Crystal record: Sc2AlGaP4 (P3m1)

This crystal was derived from InAlN2 (P3m1; itself made from InN by substitution) by replacing In by Sc, then making a 3 + 3 superlattice of Al and Ga (0001) planes, then replacing N by P.

Method
The geometry is from PBEsol (VASP, 520 eV cutoff) under symmetry constraints. Values from the machine-learned potential MACE-MPA-0 follow a separate relaxation.

Computing times, on virtual CPUs of a shared server
Method | k-points | One run
PBEsol (VASP) | 6×6×1 | 3.8 min on 4 CPUs
MACE-MPA-0 | n/a | under 1 s on 1 CPU
One run is the wall time to compute the 24-atom cell from scratch, at fixed geometry with those k-points, plus any analysis of its bands, orbitals and charges, which differs between methods.

The formation energy's elemental references include orthorhombic P.

Structure
The crystal is trigonal (P3m1). Its primitive cell in POSCAR format:
Sc2AlGaP4
1.0
3.4528 1.9935 0
-3.4528 1.9935 0
0 0 39.9538
P Ga Al Sc
12 3 3 6
Direct
0 0 0.1482
0 0 0.3153
0 0 0.4824
0 0 0.6494
0 0 0.8157
0 0 0.9819
0.6667 0.3333 0.0594
0.6667 0.3333 0.2263
0.6667 0.3333 0.3933
0.6667 0.3333 0.5604
0.6667 0.3333 0.727
0.6667 0.3333 0.8932
0.6667 0.3333 0.167
0.6667 0.3333 0.3341
0.6667 0.3333 0.5012
0.6667 0.3333 0.6677
0.6667 0.3333 0.8339
0.6667 0.3333 0.0002
0 0 0.0832
0 0 0.2503
0 0 0.4174
0 0 0.5845
0 0 0.7508
0 0 0.917

Properties
Band gap (eV): PBEsol gives 1.29
Formation energy (eV/atom): PBEsol gives −0.625, MACE-MPA-0 gives −0.683
Volume per atom (Å³): PBEsol gives 22.92, MACE-MPA-0 gives 23.60
Bulk modulus (GPa): MACE-MPA-0 gives 67

In PBEsol the gap is indirect; the valence edge is mainly P p; the conduction edge is mainly Sc d.

Stability
At 0 K, MACE-MPA-0 finds no imaginary vibration at the zone centre.